Orthorhombic MnFeNi from first principles

The starting structure is that of Fe (Im-3m), with 1/3 of the Fe replaced by Mn and 1/3 of the Fe replaced by Ni in one ordered arrangement.

VASP relaxed the cell in PBE, with PBE PAW potentials (Mn_pv, Fe, Ni), a 500 eV cutoff, Gaussian smearing of 0.1 eV. A copy was also relaxed with the machine-learned potential MACE-MPA-0.

Computing times, on virtual CPUs of a shared server
Method | k-points | One run
PBE (VASP) | 11×11×11 | 3.7 min on 12 CPUs
MACE-MPA-0 | n/a | under 1 s on 1 CPU
One run is the wall time to compute the 6-atom cell from scratch, at fixed geometry with those k-points, plus any analysis of its bands, orbitals and charges, which differs between methods.

The density of states is a broadened average over interpolated bands, and can be 20% or more from the value at the Fermi level itself. The formation energy's elemental references include antiferromagnetic fcc Mn. Bulk MnFeNi was computed with one antiparallel order, which can lower its symmetry. At its relaxed geometry under PBE, the parallel order ends within 15 meV per magnetic atom, so the true order is left open.

Orthorhombic, Fmm2 (No. 42), with a = 3.497 Å, b = 3.575 Å, c = 10.613 Å
Mn 4a (0, 0, 0.6689)
Fe 4a (0, 0, 0.3316)
Ni 4a (0, 0, 0.9994)

At 0 K, MACE-MPA-0 finds no imaginary vibration in a supercell of 48 atoms.

Property | PBE | MACE-MPA-0
Formation energy (eV/atom) | 0.020 | 0.023
Volume per atom (Å³) | 11.06 | 11.41
Bulk modulus (GPa) | n/a | 112
Density of states within 0.4 eV of E_F (states/eV per atom) | 1.34 | n/a

It has no band gap in PBE, and the states at the Fermi level are mainly Fe d, Mn d and Ni d. The force field MEAM disagrees on the bulk modulus, giving 161 GPa.